Crystal record: Sr2Fe2O5 (Cc)

The starting structure is Crystallography Open Database 2002240.

Method
VASP relaxed the atoms and the lattice in PBE+U, with PBE PAW potentials (O, Fe_pv, Sr_sv), a 520 eV cutoff, Gaussian smearing of 0.05 eV, U = 5.3 eV on Fe d and 4×4×4 k-points along the computed cell's own vectors. r2SCAN was run once at that geometry, with no U, from the same starting spins. The spins are collinear and spin–orbit coupling is left out, so no moment has an orbital part. An atom's moment is the part within a sphere round it, so the atoms' moments needn't add up to the cell's. In a test, such moments on V to Ni lay typically 0.2 to 0.4 μB from measured ordered moments. In a test, a search of spin orders like the one below ended with antiparallel spins for three in four known antiferromagnets, and with parallel ones for seven in eight ferromagnets.

Computing times, on virtual CPUs of a shared server
Method | k-points | Work | Runs | Total CPU time
PBE+U (VASP) | 4×4×4 | 1 cell of 18 atoms, relaxed | 7 | 2.2 h
r2SCAN (VASP) | 4×4×4 | 1 cell of 18 atoms, fixed geometry | 1 | 63 min
A total includes any relaxation, mostly from another method's geometry, and further runs for band edges, spin states, other properties or references, whose cells and meshes can differ.

The PBE+U formation energy is against the pure elements, each relaxed by the same method but with no U on Fe. It includes the fitted corrections of Wang et al. (2021) that the Materials Project uses: −0.687 eV for each O and −2.256 eV for each Fe. In a test on known compounds, such values lay typically 0.05 eV per atom from measured enthalpies, and over 0.18 in one case of ten. It doesn't show whether the crystal is stable against other compounds.

Structure
The crystal is monoclinic (Cc). Its 18-atom cell in JSON:
{"lattice_angstrom": [[0.0022, 0.0, 5.5917], [0.0, 5.7606, 0.0], [-7.8373, 2.8803, 2.7928]], "species": ["O", "O", "O", "O", "O", "O", "O", "O", "O", "O", "Fe", "Fe", "Fe", "Fe", "Sr", "Sr", "Sr", "Sr"], "fractional": [[0.2645, 0.2615, 0.9823], [0.2474, 0.7391, 0.0164], [0.7645, 0.2562, 0.9823], [0.7474, 0.7445, 0.0164], [0.8833, 0.9128, 0.2828], [0.1598, 0.0885, 0.7219], [0.3833, 0.3044, 0.2828], [0.6598, 0.6896, 0.7219], [0.3794, 0.6111, 0.5009], [0.8794, 0.388, 0.5009], [0.0097, 0.0018, 0.9949], [0.5097, 0.5033, 0.9949], [0.7157, 0.6807, 0.5005], [0.2157, 0.3188, 0.5005], [0.3931, 0.91, 0.2177], [0.6111, 0.0914, 0.7826], [0.8931, 0.3723, 0.2177], [0.1111, 0.626, 0.7826]]}

Spin moments in μB, in the same order of atoms:
PBE+U: 0.00 0.00 0.00 0.00 0.20 −0.08 −0.20 0.08 0.00 0.00 4.21 −4.21 4.13 −4.13 0.00 0.00 0.00 0.00
r2SCAN: −0.01 0.00 0.01 0.00 0.26 −0.10 −0.26 0.10 0.00 0.00 3.99 −3.99 3.87 −3.87 0.00 0.00 0.00 0.00

Results
Property | Method and value
Net spin moment of the 18-atom cell | PBE+U gives 0.00 μB, r2SCAN gives 0.00 μB
Formation energy | PBE+U gives −2.418 eV/atom
Volume | PBE+U gives 14.03 Å³ per atom

In PBE+U the state given has antiparallel spins that cancel, and a gap at the computed k-points. Its spins started with sizes of 5 μB on Fe. The crystal was first relaxed from a start with parallel spins, and two other patterns of signs were then tried at that geometry. The lower lay 166 meV per atom of Fe below the first state, so it was relaxed in its turn and is the one given. The first had parallel spins, with a net moment of 20.00 μB for this cell. An order that wasn't tried may lie lower. The relaxation kept the symmetry of the atoms and their starting spins. Any distortions of under 0.02 Å were then averaged out. The crystal started in the space group Ima2 and ended in Cc. That change may belong to this one state at 0 K, and need not be seen in a sample.